Computed properties of MoAl3 (I4/mmm)

This crystal was built from TaAl3 (I4/mmm) by replacing Ta by Mo.

The DFT code relaxed the cell in PBEsol, with the DFT code's soft PAW datasets, plane waves to 420 eV, Gaussian smearing of 0.1 eV. A copy was also relaxed with the machine-learned potential PET-MAD-S 1.6 and r2SCAN.

Computing times, on virtual CPUs of a shared Intel Xeon (Granite Rapids) server
Method | k-points | Work | Runs | Total CPU time
PBEsol | 10×10×10 | 5 cells of 4 atoms, relaxed, some with phonons and elastic constants | 68 | 25 min
r2SCAN | 10×10×10 | 2 cells of 4 atoms, relaxed, some with phonons and elastic constants | 24 | 20 min
PET-MAD-S 1.6 | n/a | 5 cells of 4 atoms, relaxed, some with phonons and elastic constants | 67 | 0.4 min
This crystal was computed as one of a series. A total includes any relaxation, mostly from another method's geometry, and further runs for band edges, spin states, other properties or references, whose cells and meshes can differ.

A machine-learned potential finds that this structure, once disturbed, distorts and gains at least 14 meV per atom. The Fermi velocity is from interpolated bands, which at times puts it 10 to 20% too low. The density of states is a broadened average over interpolated bands, and can be 20% or more from the value at the Fermi level itself.

The crystal is tetragonal (I4/mmm). Its primitive cell in JSON:
{"lattice_angstrom": [[-3.7762, 0.0, 0.0], [0.0, 3.7762, 0.0], [1.8881, -1.8881, -4.1653]], "species": ["Al", "Al", "Al", "Mo"], "fractional": [[0.5, 0.5, 0.0], [0.75, 0.25, 0.5], [0.25, 0.75, 0.5], [0.0, 0.0, 0.0]]}

Property | PBEsol | PET-MAD-S 1.6 | r2SCAN
Formation energy (eV/atom) | −0.253 | −0.321 | −0.292
Volume per atom (Å³) | 14.85 | 14.78 | 14.90
Density of states at E_F (states/eV per atom) | 0.76 | n/a | 0.67
Highest phonon at Γ (cm⁻¹) | 379 | 396 | 388
Mean Fermi velocity (10⁵ m/s) | 3.1 | n/a | 3.6

It has no band gap in PBEsol, and the states at the Fermi level are mainly Mo d. The force field EAM disagrees on the volume per atom, giving 17.01 Å³.

At 0 K, PBEsol finds it unstable against strain.